Relaxed structures: AgCu3In4Te8

In AgCu3In4Te8, one Cu atom in 6 (site 1 of 3) was replaced by Ni or Pb. All runs used one cell of 32 atoms, in which the atoms and the lattice relaxed.

AgCu3In4Te8 (P1), relaxed in r2SCAN (our DFT code):
32
Lattice="-3.1458 7.0469 -0.0266 9.4365 7.0472 -0.028 3.147 1.3932 -11.2698" pbc="T T T"
Ag 3.139 1.4 -11.258
Ag 6.285 8.447 -11.285
Te 4.602 10.588 -10.749
Te 10.893 10.589 -10.75
In 6.291 12.666 -9.865
In 3.146 5.619 -9.837
Te 1.447 7.721 -9.034
Te 7.738 7.721 -9.034
In 3.153 9.883 -8.438
In 9.445 9.883 -8.439
Te 4.722 5.022 -7.554
Te 7.867 12.069 -7.582
Cu -0.004 7.022 -7.002
Cu 6.287 7.022 -7.002
Te 4.948 9.16 -6.375
Te 1.803 2.113 -6.348
Cu 3.153 4.215 -5.657
Cu 6.298 11.262 -5.684
Te 1.598 6.222 -5.129
Te 7.889 6.222 -5.129
In 3.148 8.452 -4.302
In 9.44 8.452 -4.303
Te 4.521 3.509 -3.569
Te 7.666 10.556 -3.597
In -0.007 5.606 -2.886
In 6.285 5.606 -2.887
Te -1.491 7.858 -2.089
Te 4.8 7.858 -2.09
Cu 3.151 2.83 -1.489
Cu 6.296 9.877 -1.516
Te 1.671 4.817 -0.766
Te 4.817 11.864 -0.794

AgCu3In4Te8 (P1), relaxed in PBEsol (our DFT code):
32
Lattice="-3.1153 6.9897 -0.0305 9.3468 6.9909 -0.0341 3.1191 1.3895 -11.1672" pbc="T T T"
Ag 3.112 1.396 -11.155
Ag 6.228 8.386 -11.187
Te 4.566 10.493 -10.68
Te 10.797 10.494 -10.682
In 3.118 5.579 -9.752
In 6.234 12.57 -9.785
Te 1.408 7.664 -8.96
Te 7.639 7.664 -8.962
In 3.124 9.806 -8.37
In 9.356 9.807 -8.372
Te 4.679 4.996 -7.469
Te 7.795 11.986 -7.501
Cu -0.004 6.97 -6.943
Cu 6.227 6.97 -6.945
Te 1.81 2.099 -6.292
Te 4.925 9.089 -6.324
Cu 3.124 4.185 -5.609
Cu 6.239 11.175 -5.641
Te 1.584 6.166 -5.105
Te 7.815 6.167 -5.107
In 3.119 8.388 -4.269
In 9.351 8.389 -4.27
Te 7.573 10.475 -3.571
Te 4.457 3.485 -3.539
In -0.005 5.566 -2.861
In 6.226 5.566 -2.862
Te -1.481 7.806 -2.048
Te 4.75 7.806 -2.05
Cu 3.122 2.808 -1.477
Cu 6.238 9.799 -1.509
Te 1.684 4.785 -0.759
Te 4.8 11.775 -0.792

AgCu3In4Te8 (P1), relaxed in BEEF-vdW (VASP):
32
Lattice="-3.2054 7.197 -0.0335 9.6164 7.1979 -0.0375 3.2094 1.4341 -11.4976" pbc="T T T"
Ag 3.2 1.445 -11.483
Ag 6.406 8.642 -11.519
Te 4.691 10.826 -10.974
Te 11.102 10.827 -10.976
In 6.41 12.95 -10.078
In 3.205 5.753 -10.043
Te 1.475 7.897 -9.221
Te 7.886 7.898 -9.223
In 3.216 10.101 -8.62
In 9.627 10.102 -8.622
Te 8.018 12.332 -7.751
Te 4.812 5.134 -7.715
Cu -0.002 7.173 -7.146
Cu 6.409 7.174 -7.148
Te 1.837 2.162 -6.478
Te 5.043 9.359 -6.514
Cu 3.22 4.304 -5.777
Cu 6.426 11.502 -5.813
Te 1.632 6.356 -5.237
Te 8.043 6.357 -5.239
In 3.212 8.635 -4.396
In 9.623 8.635 -4.398
Te 7.817 10.785 -3.679
Te 4.611 3.587 -3.644
In 6.407 5.731 -2.951
In -0.004 5.73 -2.949
Te -1.518 8.027 -2.137
Te 4.892 8.027 -2.139
Cu 6.412 10.093 -1.561
Cu 3.206 2.896 -1.525
Te 1.703 4.925 -0.786
Te 4.909 12.123 -0.821

AgCu3In4Te8 (P1), relaxed in HSE06 (our DFT code):
32
Lattice="-3.156 7.0591 -0.0253 9.4684 7.0601 -0.025 3.1561 1.3928 -11.2998" pbc="T T T"
Ag 3.151 1.398 -11.29
Ag 6.308 8.458 -11.315
Te 4.626 10.608 -10.746
Te 10.939 10.608 -10.746
In 3.155 5.628 -9.865
In 6.311 12.687 -9.89
Te 1.477 7.735 -9.068
Te 7.79 7.736 -9.068
In 3.162 9.896 -8.461
In 9.475 9.897 -8.461
Te 4.734 5.014 -7.607
Te 7.891 12.073 -7.632
Cu -0.007 7.035 -7.025
Cu 6.305 7.036 -7.025
Te 1.77 2.118 -6.364
Te 4.926 9.178 -6.389
Cu 3.166 4.222 -5.667
Cu 6.323 11.281 -5.693
Te 1.602 6.249 -5.114
Te 7.914 6.25 -5.114
In 3.16 8.463 -4.308
In 9.472 8.464 -4.308
Te 4.57 3.511 -3.576
Te 7.726 10.57 -3.601
In -0.005 5.615 -2.891
In 6.307 5.615 -2.891
Te -1.503 7.855 -2.113
Te 4.809 7.856 -2.113
Cu 3.161 2.834 -1.482
Cu 6.318 9.894 -1.508
Te 1.65 4.836 -0.763
Te 4.807 11.896 -0.788

Ni substituting for Cu (site 1 of 3) in AgCu3In4Te8 (P1), 1 in 6, spin-polarized, relaxed in r2SCAN (our DFT code):
32
Lattice="-3.1549 7.0596 -0.0297 9.431 7.0455 0.0075 3.1118 1.3809 -11.2179" pbc="T T T"
Ag 12.508 8.44 -11.188
Te 4.56 10.581 -10.686
Te 10.835 10.594 -10.672
In 3.108 5.614 -9.789
In 6.251 12.647 -9.771
Te 1.389 7.702 -8.991
Te 7.716 7.717 -8.991
In 3.097 9.867 -8.384
In 9.399 9.883 -8.348
Te 4.696 5.018 -7.517
Te 7.788 12.046 -7.443
Cu -0.056 7.002 -6.954
Cu 6.257 7.021 -6.975
Te 4.946 9.175 -6.358
Te 1.79 2.108 -6.32
Cu 3.132 4.211 -5.623
Ni 6.205 11.251 -5.565
Te 1.588 6.229 -5.102
Te 7.879 6.224 -5.12
In 3.144 8.457 -4.283
In 9.422 8.441 -4.239
Te 7.67 10.586 -3.59
Te 4.518 3.5 -3.549
In -0.008 5.625 -2.853
In 6.281 5.593 -2.862
Te -1.503 7.872 -2.066
Te 4.812 7.864 -2.082
Cu 3.153 2.827 -1.467
Cu 6.293 9.897 -1.512
Te 1.685 4.824 -0.752
Te 4.802 11.867 -0.764
Ag 3.138 7.072 -0.013

Ni substituting for Cu (site 1 of 3) in AgCu3In4Te8 (P1), 1 in 6, spin-polarized, relaxed in PBEsol (our DFT code):
32
Lattice="-3.1118 6.9611 -0.0253 9.3353 6.9618 -0.0173 3.1049 1.3708 -11.1458" pbc="T T T"
Ag 6.221 8.347 -11.153
Ag 3.107 1.383 -11.134
Te 10.77 10.445 -10.662
Te 4.551 10.439 -10.64
In 3.108 5.542 -9.726
In 6.24 12.496 -9.724
Te 1.381 7.611 -8.929
Te 7.627 7.624 -8.931
In 3.125 9.738 -8.319
In 9.328 9.779 -8.336
Te 4.672 4.973 -7.44
Te 7.733 11.909 -7.392
Cu -0.029 6.91 -6.916
Cu 6.221 6.946 -6.902
Te 1.791 2.076 -6.277
Te 4.978 9.105 -6.283
Cu 3.112 4.151 -5.594
Ni 6.223 11.122 -5.606
Te 1.573 6.126 -5.088
Te 7.836 6.07 -5.126
In 3.127 8.352 -4.276
In 9.295 8.343 -4.245
Te 7.5 10.457 -3.608
Te 4.449 3.461 -3.526
In 6.225 5.545 -2.872
In -0.021 5.518 -2.848
Te -1.482 7.774 -2.047
Te 4.748 7.78 -2.043
Cu 3.12 2.792 -1.46
Cu 6.231 9.777 -1.511
Te 4.79 11.736 -0.78
Te 1.69 4.769 -0.749

Ni substituting for Cu (site 1 of 3) in AgCu3In4Te8 (P1), 1 in 6, spin-polarized, relaxed in BEEF-vdW (VASP):
32
Lattice="-3.2057 7.1897 -0.0288 9.5987 7.1823 -0.0169 3.1899 1.4163 -11.4775" pbc="T T T"
Ag 6.376 8.618 -11.493
Ag 3.184 1.437 -11.449
Te 4.663 10.797 -10.941
Te 11.061 10.805 -10.947
In 3.187 5.731 -10.018
In 6.391 12.907 -10.025
Te 1.444 7.86 -9.182
Te 7.864 7.873 -9.202
In 3.202 10.065 -8.579
In 9.586 10.084 -8.581
Te 4.802 5.123 -7.691
Te 7.937 12.276 -7.639
Cu -0.037 7.13 -7.113
Cu 6.404 7.159 -7.118
Te 1.822 2.147 -6.471
Te 5.085 9.385 -6.481
Cu 3.206 4.284 -5.765
Ni 6.377 11.477 -5.76
Te 1.625 6.339 -5.222
Te 8.055 6.29 -5.246
In 3.217 8.62 -4.387
In 9.576 8.613 -4.375
Te 7.748 10.794 -3.714
Te 4.603 3.565 -3.635
In -0.02 5.722 -2.939
In 6.4 5.703 -2.941
Te -1.534 8.02 -2.132
Te 4.896 8.009 -2.13
Cu 6.396 10.09 -1.56
Cu 3.198 2.885 -1.513
Te 1.698 4.918 -0.783
Te 4.901 12.108 -0.797

Ni substituting for Cu (site 1 of 3) in AgCu3In4Te8 (P1), 1 in 6, spin-polarized, relaxed in HSE06 (our DFT code):
32
Lattice="-3.1617 7.0722 -0.0309 9.4779 7.0699 -0.0067 3.1381 1.3939 -11.263" pbc="T T T"
Ag 6.296 8.478 -11.279
Ag 12.593 8.469 -11.259
Te 4.614 10.624 -10.709
Te 10.921 10.629 -10.692
In 3.135 5.638 -9.838
In 6.3 12.698 -9.833
Te 1.448 7.739 -9.047
Te 7.789 7.752 -9.042
In 3.13 9.905 -8.439
In 9.456 9.919 -8.402
Te 4.721 5.021 -7.586
Te 7.85 12.077 -7.545
Cu -0.038 7.03 -7.004
Cu 6.286 7.046 -7.022
Te 1.771 2.122 -6.351
Te 4.918 9.189 -6.388
Cu 3.16 4.227 -5.645
Ni 6.248 11.284 -5.582
Te 1.601 6.263 -5.104
Te 7.906 6.287 -5.108
In 3.161 8.472 -4.3
In 9.494 8.469 -4.274
Te 4.579 3.514 -3.565
Te 7.767 10.596 -3.583
In 0.008 5.636 -2.874
In 6.312 5.623 -2.876
Te -1.502 7.869 -2.1
Te 4.822 7.873 -2.109
Cu 3.17 2.837 -1.472
Cu 6.331 9.915 -1.505
Te 1.667 4.847 -0.756
Te 4.807 11.911 -0.778

Pb substituting for Cu (site 1 of 3) in AgCu3In4Te8 (P1), 1 in 6, relaxed in r2SCAN (our DFT code):
32
Lattice="-3.2184 7.1519 -0.0245 9.6036 7.1299 0.0022 3.1793 1.3919 -11.4431" pbc="T T T"
Ag 6.387 8.581 -11.382
Te 11.073 10.648 -10.878
Te 4.646 10.709 -10.926
In 6.339 12.856 -10.097
In 3.161 5.669 -10.012
Te 1.383 7.774 -9.263
Te 7.878 7.83 -9.147
In 3.027 9.988 -8.726
In 9.686 9.931 -8.537
Te 8.212 12.314 -7.945
Te 4.747 5.014 -7.698
Cu 6.308 7.019 -7.275
Cu 0.084 7.186 -7.095
Te 4.675 8.948 -6.665
Te 1.894 2.126 -6.454
Cu 3.195 4.27 -5.732
Pb 6.339 11.393 -5.67
Te 1.578 6.253 -5.186
Te 7.731 6.699 -5.118
In 3.082 8.531 -4.303
In 9.77 8.584 -4.263
Te 4.551 3.576 -3.616
Te 8.072 10.623 -3.182
In 6.282 5.704 -2.872
In 0.147 5.736 -2.793
Te 4.821 7.987 -2.076
Te -1.432 7.945 -2.044
Cu 3.234 2.878 -1.49
Cu 6.324 9.962 -1.367
Te 4.866 12.03 -0.877
Te 1.809 4.884 -0.687
Ag 9.567 7.111 -0.06

Pb substituting for Cu (site 1 of 3) in AgCu3In4Te8 (P1), 1 in 6, relaxed in PBEsol (our DFT code):
32
Lattice="-3.185 7.0937 -0.0297 9.5016 7.0708 -0.0129 3.1542 1.3929 -11.3399" pbc="T T T"
Ag 6.315 8.516 -11.295
Te 4.611 10.62 -10.863
Te 10.972 10.551 -10.819
In 6.278 12.765 -10.024
In 3.133 5.635 -9.929
Te 1.352 7.724 -9.189
Te 7.771 7.777 -9.09
In 3.004 9.921 -8.658
In 9.588 9.857 -8.479
Te 8.15 12.246 -7.893
Te 4.698 4.991 -7.614
Cu 6.253 6.965 -7.222
Cu 0.096 7.144 -7.033
Te 4.648 8.87 -6.613
Te 1.9 2.119 -6.395
Cu 3.165 4.245 -5.685
Pb 6.281 11.312 -5.649
Te 1.569 6.2 -5.162
Te 7.645 6.65 -5.093
In 3.058 8.466 -4.265
In 9.668 8.521 -4.244
Te 4.482 3.545 -3.589
Te 7.962 10.533 -3.164
In 0.139 5.698 -2.777
In 6.221 5.651 -2.849
Te -1.432 7.895 -2.006
Te 4.767 7.92 -2.033
Cu 3.197 2.855 -1.482
Cu 6.254 9.873 -1.365
Te 4.846 11.934 -0.876
Te 1.808 4.846 -0.689
Ag 9.47 7.049 -0.07

Pb substituting for Cu (site 1 of 3) in AgCu3In4Te8 (P1), 1 in 6, relaxed in BEEF-vdW (VASP):
32
Lattice="-3.2754 7.2957 -0.0276 9.7921 7.2814 -0.0084 3.2482 1.4298 -11.6736" pbc="T T T"
Ag 6.517 8.765 -11.621
Te 4.743 10.935 -11.145
Te 11.303 10.882 -11.118
In 6.47 13.126 -10.308
In 3.229 5.797 -10.219
Te 1.426 7.947 -9.442
Te 8.043 8.004 -9.342
In 3.107 10.197 -8.893
In 9.887 10.151 -8.735
Te 8.396 12.582 -8.13
Te 4.846 5.123 -7.86
Cu 6.449 7.158 -7.435
Cu 0.1 7.352 -7.226
Te 4.791 9.144 -6.792
Te 1.925 2.182 -6.586
Cu 3.267 4.361 -5.849
Pb 6.492 11.634 -5.821
Te 1.617 6.386 -5.284
Te 7.898 6.814 -5.227
In 3.152 8.71 -4.395
In 9.957 8.767 -4.359
Te 4.641 3.651 -3.688
Te 8.215 10.852 -3.27
In 6.409 5.821 -2.94
In 0.142 5.852 -2.857
Te -1.456 8.106 -2.088
Te 4.919 8.144 -2.124
Cu 3.292 2.942 -1.52
Cu 6.432 10.172 -1.4
Te 4.959 12.285 -0.897
Te 1.835 4.988 -0.711
Ag 9.761 7.26 -0.067

Pb substituting for Cu (site 1 of 3) in AgCu3In4Te8 (P1), 1 in 6, relaxed in HSE06 (our DFT code):
32
Lattice="-3.1909 7.1501 -0.04 9.6805 7.1996 0.0184 3.1711 1.4249 -11.448" pbc="T T T"
Ag 6.439 8.643 -11.396
Te 4.697 10.78 -10.893
Te 11.161 10.766 -10.863
In 6.408 12.91 -10.096
In 3.181 5.695 -10.025
Te 1.434 7.808 -9.28
Te 7.968 7.919 -9.162
In 3.065 10.019 -8.729
In 9.755 10.024 -8.551
Te 8.28 12.396 -7.954
Te 4.772 5.062 -7.733
Cu 6.376 7.073 -7.277
Cu 0.088 7.218 -7.106
Te 4.697 9.017 -6.649
Te 1.842 2.181 -6.458
Cu 3.22 4.305 -5.733
Pb 6.431 11.423 -5.678
Te 1.598 6.313 -5.158
Te 7.811 6.735 -5.095
In 3.127 8.552 -4.301
In 9.849 8.621 -4.255
Te 4.618 3.606 -3.614
Te 8.198 10.701 -3.195
In 6.326 5.745 -2.876
In 0.163 5.752 -2.794
Te -1.404 7.959 -2.066
Te 4.871 8.037 -2.104
Cu 3.266 2.902 -1.477
Cu 6.398 10.031 -1.376
Te 4.908 12.115 -0.868
Te 1.811 4.936 -0.682
Ag 6.457 14.312 -0.083
